Relaxed structures: Ba2SbNbTe6

Hydrostatic pressure was applied to Ba2SbNbTe6. The atoms and the lattice relaxed at each pressure.

Ba2SbNbTe6 (P-3m1), at 1 GPa, relaxed in PBEsol (GPAW):
{"group": "P-3m1", "cell": {"a": 7.497, "c": 6.637}, "sites": [["Ba", "2d", "1/3", "2/3", 0.7346], ["Nb", "1a", 0, 0, 0], ["Sb", "1b", 0, 0, 0.5], ["Te", "6i", 0.1801, 0.3602, 0.2356]]}

Ba2SbNbTe6 (P-3m1), at 2 GPa, relaxed in PBEsol (GPAW):
{"group": "P-3m1", "cell": {"a": 7.451, "c": 6.556}, "sites": [["Ba", "2d", "1/3", "2/3", 0.7345], ["Nb", "1a", 0, 0, 0], ["Sb", "1b", 0, 0, 0.5], ["Te", "6i", 0.1813, 0.3626, 0.2364]]}

Ba2SbNbTe6 (P-3m1), at 3 GPa, relaxed in PBEsol (GPAW):
{"group": "P-3m1", "cell": {"a": 7.406, "c": 6.491}, "sites": [["Ba", "2d", "1/3", "2/3", 0.7364], ["Nb", "1a", 0, 0, 0], ["Sb", "1b", 0, 0, 0.5], ["Te", "6i", 0.1825, 0.365, 0.2366]]}

Ba2SbNbTe6 (P-3m1), at 3 GPa, relaxed in r2SCAN (GPAW):
{"group": "P-3m1", "cell": {"a": 7.551, "c": 6.661}, "sites": [["Ba", "2d", "1/3", "2/3", 0.7335], ["Nb", "1a", 0, 0, 0], ["Sb", "1b", 0, 0, 0.5], ["Te", "6i", 0.1783, 0.3566, 0.2375]]}
